Monoclinic TiPdZn6 from first principles

This crystal was modelled from TiPdAu6 (C2/m) by replacing Au by Zn.

The geometry is from r2SCAN (VASP, 450 eV cutoff) under symmetry constraints. Values from the machine-learned potential PET-OMAD-S follow a separate relaxation.

Computing times, on virtual CPUs of a shared Intel Xeon server
Method | k-points | One run
r2SCAN (VASP) | 10×10×5 | not given
r2SCAN (GPAW) | 10×10×5 | 11 min on 8 CPUs
MS-B86bl (VASP) | 10×10×5 | not given
PET-OMAD-S | n/a | under 1 s on 1 CPU
One run is the wall time to compute the 8-atom cell from scratch, at fixed geometry with those k-points, plus any analysis of its bands, orbitals and charges, which differs between methods.

The density of states is a broadened average over interpolated bands, and can be 20% or more from the value at the Fermi level itself.

Method | Formation energy (eV/atom) | Volume per atom (Å³) | Bulk modulus (GPa) | Density of states at E_F (states/eV per atom)
r2SCAN | −0.194 | 14.41 | n/a | 0.52
PET-OMAD-S | −0.230 | 14.05 | 115 | n/a

It has no band gap in r2SCAN, and the states at the Fermi level are mainly Ti d and Zn p.

At 0 K, PET-OMAD-S finds no imaginary vibration in a supercell of 64 atoms.

The crystal is monoclinic (C2/m). Its primitive cell in POSCAR format:
TiPdZn6
1.0
4.3547 -2.0004 0.2267
4.3547 2.0004 0.2267
-3.3224 0 6.4439
Ti Pd Zn
1 1 6
Direct
0 0 0
0 0 0.5
0.2509 0.2509 0.3857
0.7491 0.7491 0.6143
0.2583 0.2583 0.8609
0.7417 0.7417 0.1391
0.5186 0.5186 0.7504
0.4814 0.4814 0.2496